Relaxed structures: ZrN

One point defect at a time was put into ZrN: N vacancy; Zr vacancy. The perfect cell has 36 atoms. Its lattice was held, and the atoms relaxed.

A neutral N vacancy in ZrN (P63/mmc), 36-atom cell, relaxed in r2SCAN (VASP):
{"group": "R-3m", "cell": {"a": 9.561, "c": 16.463}, "sites": [["N", "3b", 0, 0, 0.5], ["N", "6c", 0, 0, 0.1617], ["N", "6c", 0, 0, 0.3324], ["N", "18f", 0, 0.335, 0], ["N", "18g", 0, 0.3327, 0.5], ["Zr", "18h", 0.1069, 0.5535, 0.5823], ["Zr", "18h", 0.1104, 0.5552, 0.2507], ["Zr", "18h", 0.1109, 0.5554, 0.9158]]}

A neutral Zr vacancy in ZrN (P63/mmc), 36-atom cell, relaxed in r2SCAN (VASP):
{"group": "R3m", "cell": {"a": 9.561, "c": 16.463}, "sites": [["N", "9b", 0.2156, 0.4311, 0.9417], ["N", "9b", 0.2159, 0.4317, 0.1145], ["N", "9b", 0.2197, 0.4395, 0.2792], ["N", "9b", 0.22, 0.44, 0.4432], ["N", "9b", 0.2211, 0.4422, 0.7772], ["N", "9b", 0.2219, 0.4438, 0.6104], ["Zr", "3a", 0, 0, 0.0286], ["Zr", "3a", 0, 0, 0.6932], ["Zr", "9b", 0.1081, 0.2163, 0.1974], ["Zr", "9b", 0.1083, 0.2166, 0.5259], ["Zr", "9b", 0.1095, 0.2189, 0.8597], ["Zr", "18c", 0.0069, 0.3353, 0.0281]]}
